Relaxed structures: WMoO6

In WMoO6, every Mo atom was replaced by S, Cr or Se. Each began in the structure of WMoO6, and the atoms and the lattice relaxed within its symmetry.

WMoO6 (P6/mmm), unstable to distortion according to a learned potential, relaxed in LDA (VASP):
{"group": "P6/mmm", "cell": {"a": 7.359, "c": 7.561}, "sites": [["Mo", "3g", 0, 0.5, 0.5], ["O", "6i", 0, 0.5, 0.2507], ["O", "6l", 0.2143, 0.4286, 0], ["O", "6m", 0.216, 0.4319, 0.5], ["W", "3f", 0, 0.5, 0]]}

WCrO6 (P6/mmm), held on the lattice of WMoO6, relaxed in LDA (VASP) (doubtful):
{"group": "P6/mmm", "cell": {"a": 7.359, "c": 7.561}, "sites": [["Cr", "3g", 0, 0.5, 0.5], ["O", "6i", 0, 0.5, 0.2563], ["O", "6l", 0.2143, 0.4286, 0], ["O", "6m", 0.2218, 0.4437, 0.5], ["W", "3f", 0, 0.5, 0]]}
